Crystal record: PMnO3 (P4mm)

This crystal was derived from SbFeO3 (P4mm; itself made from BiCoO3 by substitution) by replacing Fe by Mn, then replacing Sb by P.

Method
VASP relaxed the cell in rev-vdW-DF2, with PBE PAW potentials (O, P, Mn_pv), a 520 eV cutoff, Gaussian smearing of 0.1 eV.

Computing times, on virtual CPUs of a shared server
Method | k-points | One run
rev-vdW-DF2 (VASP) | 7×7×7 | 3.3 min on 2 CPUs
One run is the wall time to compute the 10-atom cell from scratch, at fixed geometry with those k-points, plus any analysis of its bands, orbitals and charges, which differs between methods.

A machine-learned potential finds that this structure, once disturbed, distorts and gains at least 1005 meV per atom. The density of states is a broadened average over interpolated bands, and can be 20% or more from the value at the Fermi level itself. The orbitals' densities at the program's own Fermi level add up to more than the rev-vdW-DF2 density of states. Two such values in three are over 10% too low, and some by half. rev-vdW-DF2 often misses the gap of magnetic compounds like this one. The formation energy's elemental references include antiferromagnetic fcc Mn and orthorhombic P. Bulk PMnO3 was computed with one antiparallel order, which can lower its symmetry. At its relaxed geometry under rev-vdW-DF2, the parallel order ends about 80 meV per magnetic atom lower, so the moment, gap and stability given are not the ground state's.

Structure
{"space_group": "P4mm (No. 99)", "abc_angstrom": [3.378, 3.378, 5.09], "angles": [90, 90, 90], "sites": [["O", "2c", 0, 0.5, 0.7688], ["O", "1b", 0.5, 0.5, 0.2018], ["Mn", "1b", 0.5, 0.5, 0.5396], ["P", "1a", 0, 0, 0.9496]]}

Properties
Property | rev-vdW-DF2
Formation energy (eV/atom) | −1.009
Volume per atom (Å³) | 11.61
Density of states within 0.4 eV of E_F (states/eV per atom) | 0.66

It has no band gap in rev-vdW-DF2, and the states at the Fermi level are mainly Mn d and O p.